Trigonal BaSbAs from first principles

The starting structure is a calculated one from the Alexandria database (agm002066197).

The geometry is from r2SCAN (our DFT code, 500 eV cutoff) under symmetry constraints. Values from PBEsol (our DFT code) follow a separate relaxation.

Computing times, on virtual CPUs of a shared AMD EPYC server
Method | k-points | One run
r2SCAN (our DFT code) | 9×9×8 | 52 s on 1 CPU
r2SCAN (VASP) | 9×9×8 | not given
PBEsol (our DFT code) | 9×9×8 | 33 s on 1 CPU
TASK (VASP) | 9×9×8 | not given
r2SCAN+D3(BJ) (our DFT code) | 9×9×8 | 42 s on 1 CPU
HSE06 (our DFT code) | 7×7×7 | 66 s on 2 CPUs
HSEsol (our DFT code) | 7×7×7 | 71 s on 2 CPUs
One run is the wall time to compute the 3-atom cell from scratch, at fixed geometry with those k-points, plus any analysis of its bands, orbitals and charges, which differs between methods.

The plasma energy is the unscreened one, from the bands' slopes on the Fermi surface, which was sampled on a fine grid of its own, and not on the k-mesh. It is not the plasmon's energy, which is shifted by transitions between bands. Among metals that have been measured, Drude fits to optical data mostly come within 10% of such values for simple and noble metals. They are up to about 40% lower for transition metals and their compounds, and lower still for strongly correlated ones. The mean over directions is a root mean square, and can be far from the value in any one direction: here the values in the basal plane and along c differ by a factor of up to 2.8. The product ρλ of resistivity and mean free path follows from the Fermi surface alone, which was sampled on a fine grid of its own, and not on the k-mesh. It assumes one mean free path λ for all electrons, and gives neither ρ nor λ by itself. The smaller it is, the less resistivity a thin film's or wire's surfaces add. As a guide to real films it is rough: among metals that have been measured, fits to resistivity against thickness match it for some, and are larger for most, at times tenfold. The mean over directions is a harmonic one, and can be far from the value in any one direction: here the values in the basal plane and along c differ by a factor of up to 5.4.

The crystal is trigonal (P3m1). Its primitive cell in JSON:
{"lattice_angstrom": [[4.8547, 0.0, 0.0], [-2.4273, 4.2043, 0.0], [0.0, 0.0, 4.8219]], "species": ["As", "Sb", "Ba"], "fractional": [[0.6667, 0.3333, 0.5534], [0.3333, 0.6667, 0.4687], [0.0, 0.0, 0.9999]]}

Property | r2SCAN | PBEsol
Formation energy (eV/atom) | −0.848 | −0.741
Volume per atom (Å³) | 32.81 | 31.24
Drude plasma energy (mean over directions), in eV | 2.55 | 2.67
Resistivity times mean free path, ρλ (mean over directions), in 10⁻¹⁶ Ω m² | 60.9 | 55.5

It has no band gap in r2SCAN, and the states at the Fermi level are mainly Sb p and As p. It has none in HSE06 or HSEsol either.

At 0 K, PBEsol finds an imaginary vibration in a supercell of 81 atoms, which may only come from too few k-points, though local-orbital optB88-vdW in the program SIESTA finds no imaginary vibration at the zone centre. The machine-learned potential SevenNet-l3i5 relaxes the crystal into a higher symmetry, or very nearly so.